Relaxed structures: Ca2BiSb

One point defect at a time was put into Ca2BiSb: Ca vacancy (site 2 of 2); Bi interstitial. The perfect cell has 32 atoms. Its lattice was held, and the atoms relaxed.

Ca2BiSb (R3m), relaxed in PBEsol:
{"group": "R3m", "cell": {"a": 4.877, "c": 19.098}, "sites": [["Bi", "3a", 0, 0, 0.5735], ["Ca", "3a", 0, 0, 0.818], ["Ca", "3a", 0, 0, 0], ["Sb", "3a", 0, 0, 0.4132]]}

A neutral Ca vacancy (site 2 of 2) in Ca2BiSb (R3m), 32-atom cell, relaxed in r2SCAN:
{"group": "R3m", "cell": {"a": 9.863, "c": 38.781}, "sites": [["Bi", "3a", 0, 0, 0.2853], ["Bi", "3a", 0, 0, 0.7848], ["Bi", "9b", 0.0005, 0.5002, 0.2864], ["Bi", "9b", 0.0129, 0.5065, 0.7855], ["Ca", "3a", 0, 0, 0.0015], ["Ca", "3a", 0, 0, 0.4939], ["Ca", "3a", 0, 0, 0.9098], ["Ca", "9b", 0.0028, 0.5014, 0.4082], ["Ca", "9b", 0.0047, 0.5024, 0.5001], ["Ca", "9b", 0.0103, 0.5051, 0.0016], ["Ca", "9b", 0.1676, 0.3353, 0.2427], ["Sb", "3a", 0, 0, 0.2062], ["Sb", "3a", 0, 0, 0.7057], ["Sb", "9b", 0.0022, 0.5011, 0.2071], ["Sb", "9b", 0.1683, 0.3365, 0.0425]]}

A neutral Ca vacancy (site 2 of 2) in Ca2BiSb (R3m), 32-atom cell, relaxed in PBEsol:
{"group": "R3m", "cell": {"a": 9.754, "c": 38.195}, "sites": [["Bi", "3a", 0, 0, 0.2153], ["Bi", "3a", 0, 0, 0.7149], ["Bi", "9b", 0.1672, 0.3345, 0.046], ["Bi", "9b", 0.1762, 0.3524, 0.5467], ["Ca", "3a", 0, 0, 0.0901], ["Ca", "3a", 0, 0, 0.5064], ["Ca", "3a", 0, 0, 0.9979], ["Ca", "9b", 0.0009, 0.5005, 0.0911], ["Ca", "9b", 0.1686, 0.3372, 0.9256], ["Ca", "9b", 0.1709, 0.3419, 0.833], ["Ca", "9b", 0.1726, 0.3452, 0.3319], ["Sb", "3a", 0, 0, 0.2959], ["Sb", "3a", 0, 0, 0.7956], ["Sb", "9b", 0.0052, 0.5026, 0.2907], ["Sb", "9b", 0.1684, 0.3369, 0.1265]]}

A neutral Bi interstitial in Ca2BiSb (R3m), 32-atom cell, relaxed in r2SCAN:
{"group": "R3m", "cell": {"a": 9.863, "c": 38.781}, "sites": [["Bi", "3a", 0, 0, 0.1207], ["Bi", "3a", 0, 0, 0.288], ["Bi", "3a", 0, 0, 0.7843], ["Bi", "9b", 0.0016, 0.5008, 0.287], ["Bi", "9b", 0.1813, 0.3626, 0.1186], ["Ca", "3a", 0, 0, 0.4005], ["Ca", "3a", 0, 0, 0.5042], ["Ca", "3a", 0, 0, 0.9106], ["Ca", "3a", 0, 0, 0.9998], ["Ca", "9b", 0.0034, 0.5017, 0.4062], ["Ca", "9b", 0.0052, 0.5026, 0.9982], ["Ca", "9b", 0.0115, 0.5057, 0.9092], ["Ca", "9b", 0.0146, 0.5073, 0.5007], ["Sb", "3a", 0, 0, 0.2019], ["Sb", "3a", 0, 0, 0.7047], ["Sb", "9b", 0.0005, 0.5002, 0.208], ["Sb", "9b", 0.0011, 0.5006, 0.706]]}

A neutral Bi interstitial in Ca2BiSb (R3m), 32-atom cell, relaxed in PBEsol:
{"group": "R3m", "cell": {"a": 9.754, "c": 38.195}, "sites": [["Bi", "3a", 0, 0, 0.2154], ["Bi", "3a", 0, 0, 0.7114], ["Bi", "3a", 0, 0, 0.8805], ["Bi", "9b", 0.0324, 0.5162, 0.2138], ["Bi", "9b", 0.1675, 0.3351, 0.0455], ["Ca", "3a", 0, 0, 0.0896], ["Ca", "3a", 0, 0, 0.4952], ["Ca", "3a", 0, 0, 0.6001], ["Ca", "3a", 0, 0, 0.9996], ["Ca", "9b", 0.1685, 0.3369, 0.9274], ["Ca", "9b", 0.1692, 0.3383, 0.3347], ["Ca", "9b", 0.1723, 0.3446, 0.4245], ["Ca", "9b", 0.173, 0.346, 0.8329], ["Sb", "3a", 0, 0, 0.296], ["Sb", "3a", 0, 0, 0.7986], ["Sb", "9b", 0.0002, 0.5001, 0.7924], ["Sb", "9b", 0.1675, 0.335, 0.6277]]}
